Ta3V3Cu2 (R32)

This crystal was built from Ta3V3Rh2 (R32) by replacing Rh by Cu.

The geometry is from r2SCAN (our DFT code, 500 eV cutoff) under symmetry constraints. Single-point runs followed with the hybrid HSE06 (our DFT code). Values from PBEsol (our DFT code) and the machine-learned potential PET-OMat-S follow a separate relaxation.

Computing times, on virtual CPUs of a shared AMD EPYC server
Method | k-points | One run
r2SCAN (our DFT code) | 8×8×8 | 2.8 min on 1 CPU
r2SCAN (GPAW) | 8×8×8 | not given
PBEsol (our DFT code) | 8×8×8 | 1.8 min on 1 CPU
mBEEF (VASP) | 8×8×8 | not given
HSE06 (our DFT code) | 7×7×7 | 92 s on 12 CPUs
PET-OMat-S | n/a | under 1 s on 1 CPU
PBEsol+DMFT (w2dynamics) | 8×8×8 | not given
One run is the wall time to compute the 8-atom cell from scratch, at fixed geometry with those k-points, plus any analysis of its bands, orbitals and charges, which differs between methods. DMFT's k-points and times are for primitive cells, which can have fewer atoms, and one run covers its bands and all the iterations of its loop.

r2SCAN tends to overstate a metal's moments. HSE06 tends to make a metal's bands too wide and its moments too large, so a GGA is often nearer to measurement. The density of states is a broadened average over interpolated bands, and can be 20% or more from the value at the Fermi level itself. The spins were started parallel, and another order may lie lower.

The crystal is trigonal (R32). Its primitive cell in fractional coordinates:
a, b, c = 4.909, 4.909, 4.909 Å; α, β, γ = 89.76°, 89.76°, 89.76°
V 0.2533 0.7467 0.5
V 0.5 0.2533 0.7467
V 0.7467 0.5 0.2533
Cu 0.2541 0.2541 0.2541
Cu 0.7459 0.7459 0.7459
Ta 0.2531 0.7469 0
Ta 0 0.2531 0.7469
Ta 0.7469 0 0.2531

At 0 K, PBEsol finds no imaginary vibration at the zone centre. In r2SCAN it is unstable against its elements.

Formation energy (eV/atom): r2SCAN gives 0.070, PBEsol gives 0.085, PET-OMat-S gives 0.095
Spin moment per atom (μB): r2SCAN gives 0.36, HSE06 gives 0.40, PBEsol gives 0.22
Volume per atom (Å³): r2SCAN gives 14.79, PBEsol gives 14.45, PET-OMat-S gives 14.94
Bulk modulus (GPa): PET-OMat-S gives 169
Density of states at E_F (states/eV per atom): r2SCAN gives 0.91, HSE06 gives 0.48, PBEsol gives 1.37
Highest phonon at Γ (cm⁻¹): PBEsol gives 314, PET-OMat-S gives 303

It has no band gap in r2SCAN, and the states at the Fermi level are mainly V d and Ta d. It has none in HSE06 either. Dynamical mean-field theory (PBEsol+DMFT in w2dynamics; U = 9.4 eV and J = 0.98 eV on Cu d; U = 4.9 eV and J = 0.64 eV on V d) describes the paramagnet at 600 K. Such results depend on U and J. The paramagnet is a Fermi liquid. It has a mass enhancement of 1.4 and no large unscreened d moment.